Monoclinic Li4Ag3AuS4 from first principles

Li4Ag3AuS4 was built from LiAgS (Cmme) by replacing 25% of the Ag by Au in an ordered pattern.

The DFT code relaxed the cell in r2SCAN, with the DFT code's soft PAW datasets, plane waves to 500 eV, Gaussian smearing of 0.02 eV. That geometry also served for the hybrid HSE06. A copy was also relaxed with PBEsol.

Computing times, on virtual CPUs of a shared AMD EPYC server
Method | k-points | One run
r2SCAN | 5×5×5 | 82 s on 1 CPU
PBEsol | 5×5×5 | 49 s on 1 CPU
HSE06 | 3×3×3 | 72 s on 1 CPU
DD-PBE0+SOC | 3×3×3 | 2.8 min on 4 CPUs
One run is the wall time to compute the 12-atom cell from scratch, at fixed geometry with those k-points, plus any analysis of its bands, orbitals and charges, which differs between methods. One run of DD-PBE0+SOC leaves out the run for its permittivity.

The formation energy's elemental references include the S8 molecule.

The crystal is monoclinic (C2/m). Its primitive cell in POSCAR format:
Li4Ag3AuS4
1.0
5.9621 0 -0.0776
0 -6.4161 0
-2.906 3.2081 -5.9423
Li S Au Ag
4 4 1 3
Direct
0.7472 0.995 0.0002
0.2528 0.4948 0.9998
0.2528 0.005 0.9998
0.7472 0.5052 0.0002
0.4039 0.6571 0.8141
0.9066 0.1544 0.8087
0.0934 0.8456 0.1913
0.5961 0.3429 0.1859
0 0 0.5
0.5 0.5 0.5
0 0.5 0.5
0.5 0 0.5

Band gap (eV): r2SCAN gives 1.98, HSE06 gives 2.47, PBEsol gives 1.40
Formation energy (eV/atom): r2SCAN gives −0.842, PBEsol gives −0.712
Volume per atom (Å³): r2SCAN gives 19.06, PBEsol gives 18.52
Mean static permittivity: r2SCAN gives 8.4, PBEsol gives 9.2
Bulk modulus (GPa): PBEsol gives 43

In r2SCAN the gap is direct in this ordered cell; the valence edge is mainly S p and Ag d; the conduction edge is mainly Ag p, Li p and Au p.

At 0 K, r2SCAN finds no imaginary vibration at the zone centre. Its r2SCAN energy of mixing from LiAgS and LiAuS in the Cmme structure is −5 meV/atom.